Relaxed structures: Ca3Zn2Ga

In Ca3Zn2Ga, a fraction x of the Ca atoms was replaced by Eu. Every composition used one cell of 12 atoms with 6 of these sites, and the atoms and the lattice relaxed.

Ca3Zn2Ga (P4/mmm), relaxed in PBEsol:
{"group": "P4/mmm", "cell": {"a": 3.619, "c": 10.796}, "sites": [["Ca", "1a", 0, 0, 0], ["Ca", "2g", 0, 0, 0.3331], ["Ga", "1d", 0.5, 0.5, 0.5], ["Zn", "2h", 0.5, 0.5, 0.1693]]}

Ca3Zn2Ga (P4/mmm), relaxed in r2SCAN:
{"group": "P4/mmm", "cell": {"a": 3.668, "c": 10.859}, "sites": [["Ca", "1a", 0, 0, 0], ["Ca", "2g", 0, 0, 0.3337], ["Ga", "1d", 0.5, 0.5, 0.5], ["Zn", "2h", 0.5, 0.5, 0.1697]]}

Ca2EuZn2Ga (I4/mmm), spin-polarized, relaxed in r2SCAN:
{"group": "I4/mmm", "cell": {"a": 5.223, "c": 21.859}, "sites": [["Ca", "2a", 0, 0, 0], ["Ca", "2b", 0, 0, 0.5], ["Ca", "4e", 0, 0, 0.3345], ["Eu", "4e", 0, 0, 0.168], ["Ga", "4d", 0, 0.5, 0.25], ["Zn", "8g", 0, 0.5, 0.0831]]}

CaEu2Zn2Ga (I4mm), spin-polarized, relaxed in r2SCAN:
{"group": "I4mm", "cell": {"a": 5.238, "c": 22.204}, "sites": [["Ca", "2a", 0, 0, 0.4995], ["Ca", "2a", 0, 0, 0.8336], ["Eu", "2a", 0, 0, 0.1665], ["Eu", "2a", 0, 0, 0.3336], ["Eu", "2a", 0, 0, 0.6683], ["Eu", "2a", 0, 0, 0.999], ["Ga", "4b", 0, 0.5, 0.252], ["Zn", "4b", 0, 0.5, 0.082], ["Zn", "4b", 0, 0.5, 0.4158]]}

CaEu5Zn4Ga2 (I4/mmm), spin-polarized, relaxed in r2SCAN:
{"group": "I4/mmm", "cell": {"a": 5.263, "c": 22.254}, "sites": [["Ca", "2a", 0, 0, 0], ["Eu", "2b", 0, 0, 0.5], ["Eu", "4e", 0, 0, 0.1667], ["Eu", "4e", 0, 0, 0.3331], ["Ga", "4d", 0, 0.5, 0.25], ["Zn", "8g", 0, 0.5, 0.0823]]}

Eu3Zn2Ga (P4/mmm), spin-polarized, relaxed in PBEsol:
{"group": "P4/mmm", "cell": {"a": 3.656, "c": 10.92}, "sites": [["Eu", "1a", 0, 0, 0], ["Eu", "2g", 0, 0, 0.3351], ["Ga", "1d", 0.5, 0.5, 0.5], ["Zn", "2h", 0.5, 0.5, 0.1678]]}

Eu3Zn2Ga (P4/mmm), spin-polarized, relaxed in r2SCAN:
{"group": "P4/mmm", "cell": {"a": 3.73, "c": 11.201}, "sites": [["Eu", "1a", 0, 0, 0], ["Eu", "2g", 0, 0, 0.3353], ["Ga", "1d", 0.5, 0.5, 0.5], ["Zn", "2h", 0.5, 0.5, 0.1682]]}
